Relaxed structures: WMoTe4

In a sheet of WMoTe4, one Te atom in 24 (next to 2 Mo and 1 W) was replaced by As, Sb or Bi. All runs used one cell of 36 atoms, in which the atoms and the in-plane lattice relaxed.

As substituting for Te (next to 2 Mo and 1 W) in a sheet of WMoTe4, 1 in 24, relaxed in r2SCAN:
36
Lattice="-6.1471 10.6461 0 -6.1471 -10.6461 0 0 0 16.6334" pbc="T T F"
Te -8.142 -7.118 6.527
Te -5.132 -5.379 6.514
Te -8.194 -3.546 6.509
Te -5.122 -1.776 6.493
Te -11.279 -1.718 6.514
Te -8.238 0.032 6.524
Te -1.995 0.021 6.527
Te -5.122 1.774 6.498
Te -8.238 3.517 6.524
Te -5.122 5.325 6.493
Te -8.194 7.095 6.509
As -5.124 -8.872 6.695
Mo -6.096 -7.162 8.345
W -3.087 -5.324 8.306
Mo -6.133 -3.556 8.298
W -9.234 -1.774 8.306
W -3.078 -1.769 8.297
Mo -6.143 0 8.296
Mo -12.243 0.064 8.345
W -9.32 1.774 8.331
W -3.083 1.774 8.304
Mo -6.143 3.549 8.296
W -3.078 5.318 8.297
Mo -6.133 7.105 8.298
Te -5.121 -5.322 10.112
Te -8.191 -3.553 10.088
Te -11.268 -1.775 10.112
Te -5.124 -1.775 10.094
Te -8.198 0.001 10.093
Te -2.048 0.002 10.097
Te -5.131 1.774 10.096
Te -8.198 3.548 10.093
Te -2.048 3.546 10.097
Te -5.124 5.323 10.094
Te -8.191 7.102 10.088
Te -5.126 -8.872 10.217

As substituting for Te (next to 2 Mo and 1 W) in a sheet of WMoTe4, 1 in 24, relaxed in PBEsol:
36
Lattice="-6.0298 10.4436 0 -6.0298 -10.4436 0 0 0 16.6334" pbc="T T F"
Te -7.981 -6.982 6.508
Te -5.039 -5.277 6.499
Te -8.038 -3.475 6.497
Te -11.068 -1.685 6.499
Te -5.028 -1.742 6.48
Te -8.078 0.033 6.505
Te -1.951 0.02 6.508
Te -5.022 1.741 6.49
Te -8.078 3.448 6.505
Te -5.028 5.223 6.48
Te -8.038 6.956 6.497
As -5.029 -8.703 6.658
Mo -5.98 -7.027 8.342
W -3.031 -5.232 8.308
Mo -6.015 -3.49 8.299
W -9.061 -1.73 8.308
W -3.018 -1.731 8.298
Mo -6.033 -0.002 8.297
Mo -12.01 0.064 8.342
W -9.14 1.741 8.329
W -3.01 1.741 8.307
Mo -6.033 3.483 8.297
W -3.018 5.212 8.298
Mo -6.015 6.972 8.299
Te -8.033 -6.962 10.118
Te -5.03 -5.222 10.128
Te -8.034 -3.482 10.103
Te -5.029 -1.741 10.11
Te -8.038 0.005 10.115
Te -2.003 -0.001 10.118
Te -5.032 1.741 10.108
Te -8.038 3.476 10.115
Te -5.029 5.222 10.11
Te -8.034 6.964 10.103
Te -5.03 8.703 10.128
Te -5.03 -8.703 10.226

Sb substituting for Te (next to 2 Mo and 1 W) in a sheet of WMoTe4, 1 in 24, relaxed in r2SCAN:
36
Lattice="-6.1625 10.67 0 -6.1625 -10.67 0 0 0 16.6334" pbc="T T F"
Sb -5.139 -8.892 6.432
Te -8.189 -7.124 6.53
Te -5.139 -5.365 6.519
Te -8.214 -3.555 6.529
Te -5.136 -1.779 6.514
Te -11.301 -1.749 6.519
Te -8.238 0.016 6.528
Te -2.026 0.011 6.53
Te -5.137 1.778 6.52
Te -8.238 3.541 6.528
Te -5.136 5.336 6.514
Te -8.214 7.112 6.529
Mo -6.136 -7.138 8.334
W -3.095 -5.342 8.316
Mo -6.147 -3.564 8.313
W -9.257 -1.772 8.316
W -3.088 -1.772 8.312
Mo -12.299 0.024 8.334
Mo -6.162 -0.003 8.312
W -9.288 1.778 8.329
W -3.085 1.778 8.315
Mo -6.162 3.56 8.312
W -3.088 5.328 8.312
Mo -6.147 7.12 8.313
Te -5.138 -8.892 10.144
Te -5.134 -5.335 10.12
Te -8.213 -3.558 10.096
Te -5.137 -1.779 10.108
Te -8.217 0 10.107
Te -2.053 0.001 10.108
Te -5.139 1.778 10.103
Te -8.217 3.556 10.107
Te -2.053 3.556 10.108
Te -5.137 5.335 10.108
Te -8.213 7.114 10.096
Te -5.134 8.891 10.12

Sb substituting for Te (next to 2 Mo and 1 W) in a sheet of WMoTe4, 1 in 24, relaxed in PBEsol:
36
Lattice="-6.0383 10.4573 0 -6.0383 -10.4573 0 0 0 16.6334" pbc="T T F"
Sb -5.038 -8.714 6.389
Te -8.015 -6.982 6.509
Te -5.042 -5.261 6.504
Te -8.051 -3.478 6.515
Te -11.08 -1.711 6.504
Te -5.036 -1.743 6.497
Te -8.07 0.021 6.508
Te -1.977 0.01 6.509
Te -5.027 1.743 6.512
Te -8.07 3.465 6.508
Te -5.036 5.229 6.497
Te -8.051 6.964 6.515
Mo -6.008 -7.01 8.334
W -3.037 -5.251 8.317
Mo -6.024 -3.493 8.312
W -9.076 -1.721 8.317
W -3.024 -1.732 8.312
Mo -12.046 0.038 8.334
Mo -6.043 -0.005 8.312
W -9.113 1.743 8.33
W -3.001 1.743 8.316
Mo -6.043 3.49 8.312
W -3.024 5.218 8.312
Mo -6.024 6.978 8.312
Te -8.041 -6.968 10.129
Te -5.041 -5.231 10.134
Te -8.049 -3.482 10.11
Te -5.037 -1.743 10.125
Te -8.047 0.008 10.129
Te -2.003 -0.003 10.129
Te -5.032 1.743 10.113
Te -8.047 3.478 10.129
Te -5.037 5.229 10.125
Te -8.049 6.967 10.11
Te -5.041 8.717 10.134
Te -5.037 -8.714 10.174

Bi substituting for Te (next to 2 Mo and 1 W) in a sheet of WMoTe4, 1 in 24, relaxed in r2SCAN:
36
Lattice="-6.166 10.6782 0 -6.166 -10.6782 0 0 0 16.6334" pbc="T T F"
Bi -5.144 -8.899 6.308
Te -8.201 -7.127 6.532
Te -5.14 -5.36 6.522
Te -8.221 -3.556 6.538
Te -11.306 -1.759 6.522
Te -5.139 -1.78 6.52
Te -8.238 0.012 6.531
Te -2.035 0.008 6.532
Te -5.137 1.78 6.53
Te -8.238 3.547 6.531
Te -5.139 5.339 6.52
Te -8.221 7.115 6.538
Mo -6.145 -7.135 8.332
W -3.098 -5.352 8.321
Mo -6.15 -3.565 8.318
W -9.264 -1.767 8.321
W -3.091 -1.772 8.317
Mo -12.311 0.016 8.332
Mo -6.167 -0.004 8.318
W -9.282 1.78 8.331
W -3.079 1.78 8.32
Mo -6.167 3.564 8.318
W -3.091 5.332 8.317
Mo -6.15 7.124 8.318
Te -5.141 -8.899 10.124
Te -8.217 -7.118 10.112
Te -5.141 -5.34 10.122
Te -8.22 -3.558 10.098
Te -5.139 -1.78 10.113
Te -8.221 0.003 10.113
Te -2.051 -0.001 10.112
Te -5.138 1.78 10.105
Te -8.221 3.556 10.113
Te -5.139 5.339 10.113
Te -8.22 7.117 10.098
Te -5.141 8.9 10.122

Bi substituting for Te (next to 2 Mo and 1 W) in a sheet of WMoTe4, 1 in 24, relaxed in PBEsol:
36
Lattice="-6.041 10.4608 0 -6.041 -10.4608 0 0 0 16.6334" pbc="T T F"
Bi -5.04 -8.717 6.262
Te -8.029 -6.981 6.512
Te -5.042 -5.253 6.509
Te -8.055 -3.478 6.52
Te -11.083 -1.721 6.509
Te -5.039 -1.744 6.504
Te -8.067 0.016 6.512
Te -1.988 0.007 6.512
Te -5.029 1.743 6.518
Te -8.067 3.471 6.512
Te -5.039 5.231 6.504
Te -8.055 6.965 6.52
Mo -6.016 -7.006 8.332
W -3.037 -5.253 8.321
Mo -6.03 -3.491 8.318
W -9.078 -1.721 8.321
W -3.026 -1.736 8.318
Mo -12.057 0.032 8.332
Mo -6.043 -0.004 8.318
W -9.107 1.743 8.331
W -3.001 1.743 8.321
Mo -6.043 3.491 8.318
W -3.026 5.223 8.318
Mo -6.03 6.977 8.318
Te -8.042 -6.969 10.131
Te -5.047 -5.235 10.135
Te -8.054 -3.481 10.116
Te -5.039 -1.744 10.131
Te -8.05 0.011 10.132
Te -2.001 -0.005 10.131
Te -5.031 1.743 10.118
Te -8.05 3.476 10.132
Te -5.039 5.231 10.131
Te -8.054 6.968 10.116
Te -5.047 8.722 10.135
Te -5.04 -8.717 10.159
